Relaxed structures: Hf4IrRh3As4

In Hf4IrRh3As4, every Hf atom was replaced by Ti or Zr. Each began in the structure of Hf4IrRh3As4, and the atoms and the lattice relaxed within its symmetry.

Ti4IrRh3As4 (P-43m), relaxed in PBEsol (VASP):
{"group": "P-43m", "cell": {"a": 5.837}, "sites": [["As", "4e", 0.2488, 0.2488, 0.7512], ["Ir", "1b", 0.5, 0.5, 0.5], ["Rh", "3d", 0, 0, 0.5], ["Ti", "4e", 0.249, 0.249, 0.249]]}

Ti4IrRh3As4 (P-43m), relaxed in LDA (GPAW):
{"group": "P-43m", "cell": {"a": 5.799}, "sites": [["As", "4e", 0.2492, 0.2492, 0.7508], ["Ir", "1b", 0.5, 0.5, 0.5], ["Rh", "3d", 0, 0, 0.5], ["Ti", "4e", 0.249, 0.249, 0.249]]}

Zr4IrRh3As4 (P-43m), relaxed in PBEsol (VASP):
{"group": "P-43m", "cell": {"a": 6.049}, "sites": [["As", "4e", 0.2498, 0.2498, 0.7502], ["Ir", "1b", 0.5, 0.5, 0.5], ["Rh", "3d", 0, 0, 0.5], ["Zr", "4e", 0.2484, 0.2484, 0.2484]]}

Zr4IrRh3As4 (P-43m), relaxed in LDA (GPAW):
{"group": "P-43m", "cell": {"a": 6.007}, "sites": [["As", "4e", 0.2501, 0.2501, 0.7499], ["Ir", "1b", 0.5, 0.5, 0.5], ["Rh", "3d", 0, 0, 0.5], ["Zr", "4e", 0.2485, 0.2485, 0.2485]]}

Ti4IrRh3As4 (P-43m), held on the lattice of Hf4IrRh3As4, relaxed in r2SCAN (VASP):
{"group": "P-43m", "cell": {"a": 6.05}, "sites": [["As", "4e", 0.2492, 0.2492, 0.7508], ["Ir", "1b", 0.5, 0.5, 0.5], ["Rh", "3d", 0, 0, 0.5], ["Ti", "4e", 0.25, 0.25, 0.25]]}

Ti4IrRh3As4 (P-43m), held on the lattice of Hf4IrRh3As4, relaxed in PBEsol (VASP):
{"group": "P-43m", "cell": {"a": 6.02}, "sites": [["As", "4e", 0.2489, 0.2489, 0.7511], ["Ir", "1b", 0.5, 0.5, 0.5], ["Rh", "3d", 0, 0, 0.5], ["Ti", "4e", 0.25, 0.25, 0.25]]}

Ti4IrRh3As4 (P-43m), held on the lattice of Hf4IrRh3As4, relaxed in LDA (GPAW):
{"group": "P-43m", "cell": {"a": 5.987}, "sites": [["As", "4e", 0.2494, 0.2494, 0.7506], ["Ir", "1b", 0.5, 0.5, 0.5], ["Rh", "3d", 0, 0, 0.5], ["Ti", "4e", 0.2499, 0.2499, 0.2499]]}
